Relaxed structures: C14H8Se2

Hydrostatic pressure was applied to C14H8Se2. The atoms and the lattice relaxed at each pressure.

C14H8Se2 (P21/c), relaxed in HSE06+D3 (VASP):
{"group": "P2_1/c", "cell": {"a": 11.906, "b": 6.062, "c": 8.36, "beta": 108.55}, "sites": [["C", "4e", 0.0262, 0.588, 0.9744], ["C", "4e", 0.1526, 0.5847, 0.0211], ["C", "4e", 0.2014, 0.1049, 0.616], ["C", "4e", 0.2289, 0.7353, 0.9816], ["C", "4e", 0.3226, 0.1438, 0.6705], ["C", "4e", 0.3494, 0.6952, 0.0345], ["C", "4e", 0.3961, 0.5066, 0.1285], ["H", "4e", 0.1933, 0.6186, 0.4083], ["H", "4e", 0.3584, 0.2099, 0.2433], ["H", "4e", 0.4078, 0.6893, 0.5013], ["H", "4e", 0.4905, 0.0246, 0.6681], ["Se", "4e", 0.0856, 0.2086, 0.1513]]}

C14H8Se2 (P21/c), at 1.5 GPa, relaxed in HSE06+D3 (VASP):
{"group": "P2_1/c", "cell": {"a": 11.675, "b": 5.87, "c": 7.842, "beta": 107.95}, "sites": [["C", "4e", 0.0268, 0.5933, 0.9761], ["C", "4e", 0.1552, 0.5899, 0.0244], ["C", "4e", 0.2039, 0.1105, 0.6181], ["C", "4e", 0.2335, 0.7477, 0.9858], ["C", "4e", 0.3266, 0.1534, 0.6725], ["C", "4e", 0.3555, 0.7035, 0.0379], ["C", "4e", 0.4019, 0.504, 0.131], ["H", "4e", 0.1983, 0.5978, 0.4133], ["H", "4e", 0.3617, 0.192, 0.2447], ["H", "4e", 0.4153, 0.6757, 0.5045], ["H", "4e", 0.4974, 0.0311, 0.6697], ["Se", "4e", 0.0861, 0.1936, 0.1505]]}

C14H8Se2 (P21/c), at 1.5 GPa, relaxed in rVV10 (our DFT code):
{"group": "P2_1/c", "cell": {"a": 11.725, "b": 5.891, "c": 7.713, "beta": 108.68}, "sites": [["C", "4e", 0.0273, 0.5946, 0.9777], ["C", "4e", 0.156, 0.5923, 0.0276], ["C", "4e", 0.2065, 0.1102, 0.6216], ["C", "4e", 0.2339, 0.7479, 0.4882], ["C", "4e", 0.3299, 0.1535, 0.6752], ["C", "4e", 0.3569, 0.7073, 0.0391], ["C", "4e", 0.4047, 0.5055, 0.1321], ["H", "4e", 0.1975, 0.5921, 0.4157], ["H", "4e", 0.3661, 0.1902, 0.2469], ["H", "4e", 0.4161, 0.6709, 0.5043], ["H", "4e", 0.4995, 0.5306, 0.8307], ["Se", "4e", 0.0879, 0.1874, 0.1523]]}

C14H8Se2 (P21/c), at 1.5 GPa, relaxed in r2SCAN+D3(BJ) (our DFT code):
{"group": "P2_1/c", "cell": {"a": 11.662, "b": 5.846, "c": 7.75, "beta": 108.66}, "sites": [["C", "4e", 0.027, 0.5948, 0.9769], ["C", "4e", 0.1557, 0.5923, 0.0267], ["C", "4e", 0.2057, 0.1103, 0.621], ["C", "4e", 0.2338, 0.7489, 0.4872], ["C", "4e", 0.3289, 0.1543, 0.6745], ["C", "4e", 0.3566, 0.7053, 0.0381], ["C", "4e", 0.4039, 0.5036, 0.131], ["H", "4e", 0.1977, 0.5933, 0.4147], ["H", "4e", 0.3646, 0.1895, 0.2463], ["H", "4e", 0.4161, 0.6735, 0.5037], ["H", "4e", 0.4995, 0.0334, 0.6679], ["Se", "4e", 0.0877, 0.191, 0.153]]}

C14H8Se2 (P21/c), at 3 GPa, relaxed in HSE06+D3 (VASP):
{"group": "P2_1/c", "cell": {"a": 11.563, "b": 5.781, "c": 7.549, "beta": 108.0}, "sites": [["C", "4e", 0.027, 0.5963, 0.9774], ["C", "4e", 0.1565, 0.5931, 0.0267], ["C", "4e", 0.2055, 0.113, 0.6194], ["C", "4e", 0.2355, 0.7457, 0.4882], ["C", "4e", 0.329, 0.1582, 0.6733], ["C", "4e", 0.3584, 0.7075, 0.039], ["C", "4e", 0.405, 0.5023, 0.1313], ["H", "4e", 0.2002, 0.587, 0.4163], ["H", "4e", 0.3641, 0.1826, 0.2446], ["H", "4e", 0.4186, 0.6693, 0.5048], ["H", "4e", 0.499, 0.5353, 0.8313], ["Se", "4e", 0.0871, 0.1858, 0.1495]]}

C14H8Se2 (P21/c), at 3 GPa, relaxed in rVV10 (our DFT code):
{"group": "P2_1/c", "cell": {"a": 11.593, "b": 5.801, "c": 7.494, "beta": 108.42}, "sites": [["C", "4e", 0.0274, 0.0972, 0.5485], ["C", "4e", 0.1572, 0.095, 0.6267], ["C", "4e", 0.2081, 0.6127, 0.0841], ["C", "4e", 0.2355, 0.243, 0.2448], ["C", "4e", 0.332, 0.659, 0.1554], ["C", "4e", 0.3591, 0.2089, 0.8195], ["C", "4e", 0.4072, 0.0018, 0.775], ["H", "4e", 0.199, 0.0832, 0.2805], ["H", "4e", 0.3681, 0.6803, 0.6204], ["H", "4e", 0.4186, 0.1677, 0.415], ["H", "4e", 0.4967, 0.0376, 0.1643], ["Se", "4e", 0.089, 0.6809, 0.4365]]}

C14H8Se2 (P21/c), at 3 GPa, relaxed in r2SCAN+D3(BJ) (our DFT code):
{"group": "P2_1/c", "cell": {"a": 11.49, "b": 5.757, "c": 7.513, "beta": 108.11}, "sites": [["C", "4e", 0.0269, 0.0977, 0.5484], ["C", "4e", 0.1568, 0.0954, 0.6265], ["C", "4e", 0.2078, 0.6127, 0.0839], ["C", "4e", 0.2348, 0.2434, 0.2448], ["C", "4e", 0.3317, 0.6603, 0.156], ["C", "4e", 0.3582, 0.2071, 0.8201], ["C", "4e", 0.4063, 0.5006, 0.2762], ["H", "4e", 0.1979, 0.0835, 0.28], ["H", "4e", 0.3678, 0.6788, 0.6214], ["H", "4e", 0.4173, 0.1702, 0.4154], ["H", "4e", 0.4979, 0.0416, 0.1622], ["Se", "4e", 0.0898, 0.6837, 0.4365]]}

C14H8Se2 (P21/c), at 6 GPa, relaxed in HSE06+D3 (VASP) (doubtful: two programs disagree under rVV10):
{"group": "P2_1/c", "cell": {"a": 11.414, "b": 5.652, "c": 7.204, "beta": 108.18}, "sites": [["C", "4e", 0.0274, 0.6002, 0.9793], ["C", "4e", 0.1584, 0.5973, 0.0308], ["C", "4e", 0.2076, 0.1163, 0.6227], ["C", "4e", 0.2386, 0.7378, 0.492], ["C", "4e", 0.3321, 0.1653, 0.6758], ["C", "4e", 0.3625, 0.7112, 0.0407], ["C", "4e", 0.409, 0.0014, 0.6326], ["H", "4e", 0.2033, 0.5736, 0.4203], ["H", "4e", 0.3668, 0.1697, 0.2466], ["H", "4e", 0.4233, 0.663, 0.5047], ["H", "4e", 0.4945, 0.5433, 0.8321], ["Se", "4e", 0.088, 0.176, 0.1489]]}

C14H8Se2 (P21/c), at 6 GPa, relaxed in rVV10 (our DFT code) (doubtful: two programs disagree under rVV10):
{"group": "P2_1/c", "cell": {"a": 11.307, "b": 5.7, "c": 7.183, "beta": 106.47}, "sites": [["C", "4e", 0.0276, 0.1006, 0.5462], ["C", "4e", 0.1588, 0.0987, 0.6233], ["C", "4e", 0.2103, 0.6156, 0.0825], ["C", "4e", 0.2377, 0.2364, 0.2421], ["C", "4e", 0.3349, 0.6661, 0.1566], ["C", "4e", 0.3619, 0.211, 0.8208], ["C", "4e", 0.4101, 0.503, 0.2783], ["H", "4e", 0.2009, 0.0715, 0.2765], ["H", "4e", 0.3708, 0.6676, 0.6235], ["H", "4e", 0.4213, 0.1635, 0.418], ["H", "4e", 0.4937, 0.0469, 0.1576], ["Se", "4e", 0.0907, 0.6728, 0.4386]]}

C14H8Se2 (P21/c), at 6 GPa, relaxed in r2SCAN+D3(BJ) (our DFT code) (doubtful: two programs disagree under rVV10):
{"group": "P2_1/c", "cell": {"a": 10.872, "b": 5.664, "c": 7.257, "beta": 102.68}, "sites": [["C", "4e", 0.0259, 0.1015, 0.5445], ["C", "4e", 0.1582, 0.1002, 0.6194], ["C", "4e", 0.2133, 0.6143, 0.0804], ["C", "4e", 0.233, 0.2369, 0.2382], ["C", "4e", 0.3374, 0.6683, 0.1598], ["C", "4e", 0.3561, 0.2065, 0.8222], ["C", "4e", 0.4076, 0.5091, 0.2839], ["H", "4e", 0.1928, 0.0721, 0.2702], ["H", "4e", 0.3757, 0.664, 0.6312], ["H", "4e", 0.4116, 0.1702, 0.4204], ["H", "4e", 0.4978, 0.0585, 0.1469], ["Se", "4e", 0.097, 0.675, 0.4418]]}
